Trigonal HfZr7V6Fe6W4 from first principles

HfZr7V6Fe6W4 was derived from Zr2V3W (R-3m) by making a 2 + 2 superlattice of V and Fe (0001) planes ({111} on the underlying cubic axes), then replacing 12.5% of the Zr by Hf in an ordered pattern.

How was it computed?
Structure relaxed by r2SCAN in a DFT program. Relaxed separately: PBEsol.

Computing times, on virtual CPUs of a shared AMD EPYC server
Method | k-points | One run
r2SCAN | 7×7×7 | 3.1 min on 12 CPUs
PBEsol | 7×7×7 | 3.3 min on 16 CPUs
r2SCAN (second run) | 7×7×7 | 5 min on 4 CPUs
One run is the wall time to compute the 24-atom cell from scratch, at fixed geometry with those k-points, plus any analysis of its bands, orbitals and charges, which differs between methods.

r2SCAN tends to overstate a metal's moments. Bulk HfZr7V6Fe6W4 was computed with parallel spins. At its relaxed geometry under PBEsol, the lower of two antiparallel starts ends within 15 meV per magnetic atom, so the true order is left open. That test may not hold for r2SCAN, which finds much larger moments.

What does the calculation predict?
Property | Method and value
Formation energy (eV/atom) | r2SCAN gives −0.060, PBEsol gives −0.141
Spin moment per atom (μB) | r2SCAN gives 0.36, PBEsol gives 0.19
Volume per atom (Å³) | r2SCAN gives 16.34, PBEsol gives 15.54

It has no band gap in r2SCAN.

What is known of its stability?
At 0 K, the machine-learned potential MACE-MPA-0 finds no imaginary vibration at the zone centre.

Where are the atoms?
Trigonal, R3m (No. 160, hexagonal axes), with a = 5.164 Å, c = 50.933 Å
Fe 9b (0.3322, 0.1661, 0.2910), 9b (0.1666, 0.3331, 0.2093)
V 9b (0.0010, 0.5005, 0.1261), 9b (0.3330, 0.1665, 0.0402)
Hf 3a (0, 0, 0.6541)
Zr 3a (0, 0, 0.9072), 3a (0, 0, 0.1583), 3a (0, 0, 0.4058), 3a (0, 0, 0.5933), 3a (0, 0, 0.8462), 3a (0, 0, 0.0940), 3a (0, 0, 0.3415)
W 3a (0, 0, 0.9987), 3a (0, 0, 0.2500), 3a (0, 0, 0.5012), 3a (0, 0, 0.7499)